Relaxed structures: TiAl

In TiAl, every Ti atom was replaced by Nb or Ta. Each began in the structure of TiAl, and the atoms and the lattice relaxed within its symmetry.

NbAl (Cmmm), relaxed in r2SCAN (VASP) (doubtful: the result may have an error that comes from the set-up or the analysis):
{"group": "Cmmm", "cell": {"a": 4.029, "b": 12.948, "c": 3.839}, "sites": [["Al", "2c", 0, 0.5, 0.5], ["Al", "4i", 0, 0.3358, 0], ["Nb", "2a", 0, 0, 0], ["Nb", "4j", 0, 0.1676, 0.5]]}

TaAl (Cmmm), relaxed in r2SCAN (VASP) (doubtful: the result may have an error that comes from the set-up or the analysis):
{"group": "Cmmm", "cell": {"a": 4.052, "b": 12.863, "c": 3.82}, "sites": [["Al", "2c", 0, 0.5, 0.5], ["Al", "4i", 0, 0.337, 0], ["Ta", "2a", 0, 0, 0], ["Ta", "4j", 0, 0.1682, 0.5]]}

TaAl (Cmmm), relaxed in PBEsol (VASP) (doubtful: the result may have an error that comes from the set-up or the analysis):
{"group": "Cmmm", "cell": {"a": 4.047, "b": 12.797, "c": 3.801}, "sites": [["Al", "2c", 0, 0.5, 0.5], ["Al", "4i", 0, 0.3368, 0], ["Ta", "2a", 0, 0, 0], ["Ta", "4j", 0, 0.1681, 0.5]]}
